Computed properties of Na2PbGe2Te4 (C2/m)

Na2PbGe2Te4 was modelled from Cs2PbSn2Te4 (C2/m) by replacing Sn by Ge, then replacing Cs by Na.

Method
We optimised the atoms and lattice with plane-wave r2SCAN in VASP, keeping the symmetry. We then ran the hybrid HSE06 (VASP) on the result. For comparison we relaxed it with PBEsol (VASP) and the machine-learned potential SevenNet-0.

Computing times, on virtual CPUs of a shared AMD EPYC server
Method | k-points | One run
r2SCAN (VASP) | 7×4×7 | not given
r2SCAN (GPAW) | 7×4×7 | 13 min on 8 CPUs
PBEsol (VASP) | 7×4×7 | not given
HSE06 (VASP) | 4×2×4 | not given
SevenNet-0 | n/a | under 1 s on 1 CPU
One run is the wall time to compute the 9-atom cell from scratch, at fixed geometry with those k-points, plus any analysis of its bands, orbitals and charges, which differs between methods.

Spin-orbit coupling is left out of the properties listed below, though the crystal holds Pb and Te.

Properties
Property | r2SCAN | HSE06 | PBEsol | SevenNet-0
Band gap (eV) | 0.74 | 0.96 | 0.52 | n/a
Formation energy (eV/atom) | −0.475 | n/a | −0.385 | −0.432
Volume per atom (Å³) | 30.09 | n/a | 28.86 | 30.25
Bulk modulus (GPa) | n/a | n/a | n/a | 24
Harmonic-mean electron mass (m_e) | 0.207 | n/a | 0.173 | n/a
Harmonic-mean hole mass (m_e) | 0.20 | n/a | 0.15 | n/a

In r2SCAN the gap is indirect; the valence edge is mainly Te p and Ge s.

Stability
At 0 K, SevenNet-0 finds no imaginary vibration in a supercell of 18 atoms.

Structure
The crystal is monoclinic, C2/m (No. 12), with a = 17.227 Å, b = 4.182 Å, c = 8.566 Å, β = 118.6°. Its sites are Ge 4i (0.7115, 0, 0.058); Te 4i (0.2062, 0, 0.278), 4i (0.4513, 0, 0.231); Na 4i (0.1141, 0, 0.537); Pb 2a (0, 0, 0).